Relaxed structures: GdZnAsO

In GdZnAsO, every Zn atom was replaced by Mg, Cd or Hg. Each began in the structure of GdZnAsO, and the atoms and the lattice relaxed within its symmetry.

GdZnAsO (P4/nmm), spin-polarized, relaxed in PBEsol (VASP):
{"group": "P4/nmm", "origin": 2, "cell": {"a": 3.939, "c": 8.783}, "sites": [["As", "2c", 0.25, 0.25, 0.1826], ["Gd", "2c", 0.25, 0.25, 0.6279], ["O", "2b", 0.25, 0.75, 0.5], ["Zn", "2a", 0.25, 0.75, 0]]}

GdZnAsO (P4/nmm), spin-polarized, relaxed in r2SCAN (VASP):
{"group": "P4/nmm", "origin": 2, "cell": {"a": 3.97, "c": 8.916}, "sites": [["As", "2c", 0.25, 0.25, 0.1784], ["Gd", "2c", 0.25, 0.25, 0.6263], ["O", "2b", 0.25, 0.75, 0.5], ["Zn", "2a", 0.25, 0.75, 0]]}

GdMgAsO (P4/nmm), spin-polarized, relaxed in r2SCAN (VASP):
{"group": "P4/nmm", "origin": 2, "cell": {"a": 4.089, "c": 8.979}, "sites": [["As", "2c", 0.25, 0.25, 0.1833], ["Gd", "2c", 0.25, 0.25, 0.6184], ["Mg", "2a", 0.25, 0.75, 0], ["O", "2b", 0.25, 0.75, 0.5]]}

GdCdAsO (P4/nmm), spin-polarized, relaxed in r2SCAN (VASP):
{"group": "P4/nmm", "origin": 2, "cell": {"a": 4.112, "c": 9.147}, "sites": [["As", "2c", 0.25, 0.25, 0.2007], ["Cd", "2a", 0.25, 0.75, 0], ["Gd", "2c", 0.25, 0.25, 0.616], ["O", "2b", 0.25, 0.75, 0.5]]}

GdHgAsO (P4/nmm), spin-polarized, unstable to distortion according to a learned potential, relaxed in r2SCAN (VASP):
{"group": "P4/nmm", "origin": 2, "cell": {"a": 4.128, "c": 9.165}, "sites": [["As", "2c", 0.25, 0.25, 0.2078], ["Gd", "2c", 0.25, 0.25, 0.6158], ["Hg", "2a", 0.25, 0.75, 0], ["O", "2b", 0.25, 0.75, 0.5]]}

GdCdAsO (P4/nmm), held on the lattice of GdZnAsO, spin-polarized, relaxed in PBEsol (VASP):
{"group": "P4/nmm", "origin": 2, "cell": {"a": 3.939, "c": 8.783}, "sites": [["As", "2c", 0.25, 0.25, 0.2106], ["Cd", "2a", 0.25, 0.75, 0], ["Gd", "2c", 0.25, 0.25, 0.6262], ["O", "2b", 0.25, 0.75, 0.5]]}

GdCdAsO (P4/nmm), held on the lattice of GdZnAsO, spin-polarized, relaxed in r2SCAN (VASP):
{"group": "P4/nmm", "origin": 2, "cell": {"a": 3.969, "c": 8.918}, "sites": [["As", "2c", 0.25, 0.25, 0.2065], ["Cd", "2a", 0.25, 0.75, 0], ["Gd", "2c", 0.25, 0.25, 0.6241], ["O", "2b", 0.25, 0.75, 0.5]]}
